Crystal record: Ge4WPbO8 (P2/m)

Ge4WPbO8 was derived from Ge4HfSnO8 (P2/m; itself made from Cd2SnO4 by substitution) by replacing Hf by W, then replacing Sn by Pb.

PBEsol: plane-wave DFT (VASP), gave the structure
PET-MAD-S 1.6: machine-learned potential, relaxed for itself

Computing times, on virtual CPUs of a shared server
Method | k-points | One run
PBEsol (VASP) | 5×11×4 | 4 min on 4 CPUs
LAK (VASP) | 5×11×4 | 4.9 min on 6 CPUs
PET-MAD-S 1.6 | n/a | under 1 s on 1 CPU
One run is the wall time to compute the 14-atom cell from scratch, at fixed geometry with those k-points, plus any analysis of its bands, orbitals and charges, which differs between methods.

An atom moved by 0.8 Å as the cell relaxed, so its bonds may not be those that it was built with. A machine-learned potential finds that this structure, once disturbed, distorts and gains at least 43 meV per atom. The density of states is a broadened average over interpolated bands, and can be 20% or more from the value at the Fermi level itself.

The crystal is monoclinic (P2/m). Its primitive cell in extended XYZ format, in Å:
14
Lattice="7.6481 0 -0.1555 0 3.1214 0 -0.1935 0 9.3076" pbc="T T T"
O 0.64 0 6.672
O 6.815 0 2.48
O 4.386 0 6.335
O 3.069 0 2.817
O 2.434 1.561 5.076
O 5.021 1.561 4.076
O 1.608 1.561 0.859
O 5.847 1.561 8.293
Ge 6.762 1.561 3.444
Ge 0.692 1.561 5.708
Ge 4.186 1.561 7.772
Ge 3.269 1.561 1.38
Pb 0 0 0
W 3.727 0 4.576

At 0 K, PET-MAD-S 1.6 finds it unstable, with imaginary vibration at the zone centre (down to 78i cm⁻¹).

Method | Formation energy (eV/atom) | Volume per atom (Å³) | Bulk modulus (GPa) | Density of states within 0.4 eV of E_F (states/eV per atom)
PBEsol | −1.303 | 15.86 | n/a | 0.17
PET-MAD-S 1.6 | n/a | 16.01 | 52 | n/a

It has no band gap in PBEsol, and the states at the Fermi level are mainly W d and O p.